Relaxed structures: TaCo5Al4

Hydrostatic pressure was applied to TaCo5Al4. The atoms and the lattice relaxed at each pressure.

TaCo5Al4 (P4/mmm), relaxed in PBEsol (VASP):
{"group": "P4/mmm", "cell": {"a": 2.793, "c": 15.015}, "sites": [["Al", "2g", 0, 0, 0.2131], ["Al", "2g", 0, 0, 0.4047], ["Co", "1d", 0.5, 0.5, 0.5], ["Co", "2h", 0.5, 0.5, 0.1179], ["Co", "2h", 0.5, 0.5, 0.3106], ["Ta", "1a", 0, 0, 0]]}

TaCo5Al4 (P4/mmm), at 3 GPa, relaxed in r2SCAN (VASP):
{"group": "P4/mmm", "cell": {"a": 2.782, "c": 14.968}, "sites": [["Al", "2g", 0, 0, 0.214], ["Al", "2g", 0, 0, 0.405], ["Co", "1d", 0.5, 0.5, 0.5], ["Co", "2h", 0.5, 0.5, 0.12], ["Co", "2h", 0.5, 0.5, 0.3114], ["Ta", "1a", 0, 0, 0]]}

TaCo5Al4 (P4/mmm), at 3 GPa, relaxed in PBEsol (VASP):
{"group": "P4/mmm", "cell": {"a": 2.78, "c": 14.943}, "sites": [["Al", "2g", 0, 0, 0.2132], ["Al", "2g", 0, 0, 0.4047], ["Co", "1d", 0.5, 0.5, 0.5], ["Co", "2h", 0.5, 0.5, 0.1182], ["Co", "2h", 0.5, 0.5, 0.3107], ["Ta", "1a", 0, 0, 0]]}

TaCo5Al4 (P4/mmm), at 6 GPa, relaxed in r2SCAN (VASP):
{"group": "P4/mmm", "cell": {"a": 2.77, "c": 14.902}, "sites": [["Al", "2g", 0, 0, 0.2141], ["Al", "2g", 0, 0, 0.405], ["Co", "1d", 0.5, 0.5, 0.5], ["Co", "2h", 0.5, 0.5, 0.1201], ["Co", "2h", 0.5, 0.5, 0.3115], ["Ta", "1a", 0, 0, 0]]}

TaCo5Al4 (P4/mmm), at 6 GPa, relaxed in PBEsol (VASP):
{"group": "P4/mmm", "cell": {"a": 2.768, "c": 14.878}, "sites": [["Al", "2g", 0, 0, 0.2133], ["Al", "2g", 0, 0, 0.4047], ["Co", "1d", 0.5, 0.5, 0.5], ["Co", "2h", 0.5, 0.5, 0.1185], ["Co", "2h", 0.5, 0.5, 0.3107], ["Ta", "1a", 0, 0, 0]]}

TaCo5Al4 (P4/mmm), at 12 GPa, relaxed in r2SCAN (VASP):
{"group": "P4/mmm", "cell": {"a": 2.747, "c": 14.782}, "sites": [["Al", "2g", 0, 0, 0.2142], ["Al", "2g", 0, 0, 0.4051], ["Co", "1d", 0.5, 0.5, 0.5], ["Co", "2h", 0.5, 0.5, 0.1205], ["Co", "2h", 0.5, 0.5, 0.3115], ["Ta", "1a", 0, 0, 0]]}

TaCo5Al4 (P4/mmm), at 12 GPa, relaxed in PBEsol (VASP):
{"group": "P4/mmm", "cell": {"a": 2.744, "c": 14.76}, "sites": [["Al", "2g", 0, 0, 0.2135], ["Al", "2g", 0, 0, 0.4048], ["Co", "1d", 0.5, 0.5, 0.5], ["Co", "2h", 0.5, 0.5, 0.119], ["Co", "2h", 0.5, 0.5, 0.3108], ["Ta", "1a", 0, 0, 0]]}
